Relaxed structures: PdNi4

The outermost plane of Ni on both faces of a (100) film of PdNi4 was replaced by Fe, Co or Pt. The film has 10 atoms in its cell. They relaxed, at the in-plane lattice that an earlier step gave it.

A (100) film of PdNi4, about 7 Å thick ({211} on the underlying cubic axes), spin-polarized, relaxed in PBEsol (VASP):
10
Lattice="6.1642 0 0 0 2.5521 0 0 0 19.3529" pbc="T T F"
Ni 6.07 0 6.629
Ni 4.224 1.276 7.292
Pd 2.118 0 7.731
Ni 0.047 1.276 8.656
Ni 4.2 0 9.367
Ni 2.155 1.276 9.986
Ni 0.144 0 10.697
Pd 4.238 1.276 11.622
Ni 2.131 0 12.061
Ni 0.285 1.276 12.724

A (100) film of PdNi4, about 7 Å thick ({211} on the underlying cubic axes), spin-polarized, relaxed in N12 (VASP):
10
Lattice="6.1642 0 0 0 2.5521 0 0 0 19.3529" pbc="T T F"
Ni 6.075 0 6.612
Ni 4.233 1.276 7.287
Pd 2.122 0 7.719
Ni 0.046 1.276 8.655
Ni 4.201 0 9.369
Ni 2.154 1.276 9.984
Ni 0.145 0 10.698
Pd 4.233 1.276 11.634
Ni 2.122 0 12.065
Ni 0.28 1.276 12.741

A (100) film of PdNi4, about 7 Å thick ({211} on the underlying cubic axes), with Fe for the outermost Ni, spin-polarized, relaxed in PBEsol (VASP):
10
Lattice="6.1642 0 0 0 2.5521 0 0 0 19.0965" pbc="T T F"
Fe 6.062 0 6.455
Ni 4.204 1.276 7.168
Pd 2.085 0 7.579
Ni 0.025 1.276 8.501
Ni 4.203 0 9.256
Ni 2.152 1.276 9.84
Ni 0.165 0 10.595
Pd 4.27 1.276 11.517
Ni 2.151 0 11.929
Fe 0.293 1.276 12.642

A (100) film of PdNi4, about 7 Å thick ({211} on the underlying cubic axes), with Fe for the outermost Ni, spin-polarized, relaxed in N12 (VASP):
10
Lattice="6.1642 0 0 0 2.5521 0 0 0 19.0965" pbc="T T F"
Fe 6.073 0 6.455
Ni 4.217 1.276 7.153
Pd 2.093 0 7.567
Ni 0.024 1.276 8.5
Ni 4.202 0 9.254
Ni 2.153 1.276 9.842
Ni 0.167 0 10.596
Pd 4.262 1.276 11.529
Ni 2.138 0 11.943
Fe 0.282 1.276 12.641

A (100) film of PdNi4, about 7 Å thick ({211} on the underlying cubic axes), with Co for the outermost Ni, spin-polarized, relaxed in PBEsol (VASP):
10
Lattice="6.1642 0 0 0 2.5521 0 0 0 19.0965" pbc="T T F"
Co 6.073 0 6.5
Ni 4.233 1.276 7.156
Pd 2.109 0 7.59
Ni 0.039 1.276 8.508
Ni 4.196 0 9.245
Ni 2.159 1.276 9.851
Ni 0.152 0 10.589
Pd 4.246 1.276 11.506
Ni 2.122 0 11.94
Co 0.282 1.276 12.597

A (100) film of PdNi4, about 7 Å thick ({211} on the underlying cubic axes), with Co for the outermost Ni, spin-polarized, relaxed in N12 (VASP):
10
Lattice="6.1642 0 0 0 2.5521 0 0 0 19.0965" pbc="T T F"
Co 6.081 0 6.486
Ni 4.243 1.276 7.147
Pd 2.115 0 7.577
Ni 0.037 1.276 8.509
Ni 4.196 0 9.246
Ni 2.159 1.276 9.851
Ni 0.154 0 10.587
Pd 4.24 1.276 11.52
Ni 2.112 0 11.949
Co 0.274 1.276 12.61

A (100) film of PdNi4, about 7 Å thick ({211} on the underlying cubic axes), with Pt for the outermost Ni, spin-polarized, relaxed in PBEsol (VASP):
10
Lattice="6.1642 0 0 0 2.5521 0 0 0 19.0965" pbc="T T F"
Pt 6.127 0 6.262
Ni 4.217 1.276 7.13
Pd 2.158 0 7.636
Ni 0.055 1.276 8.527
Ni 4.197 0 9.214
Ni 2.158 1.276 9.882
Ni 0.136 0 10.569
Pd 4.197 1.276 11.461
Ni 2.138 0 11.967
Pt 0.228 1.276 12.835

A (100) film of PdNi4, about 7 Å thick ({211} on the underlying cubic axes), with Pt for the outermost Ni, spin-polarized, relaxed in N12 (VASP):
10
Lattice="6.1642 0 0 0 2.5521 0 0 0 19.0965" pbc="T T F"
Pt 6.131 0 6.237
Ni 4.227 1.276 7.128
Pd 2.161 0 7.622
Ni 0.054 1.276 8.525
Ni 4.2 0 9.217
Ni 2.155 1.276 9.88
Ni 0.137 0 10.571
Pd 4.194 1.276 11.475
Ni 2.128 0 11.968
Pt 0.224 1.276 12.86
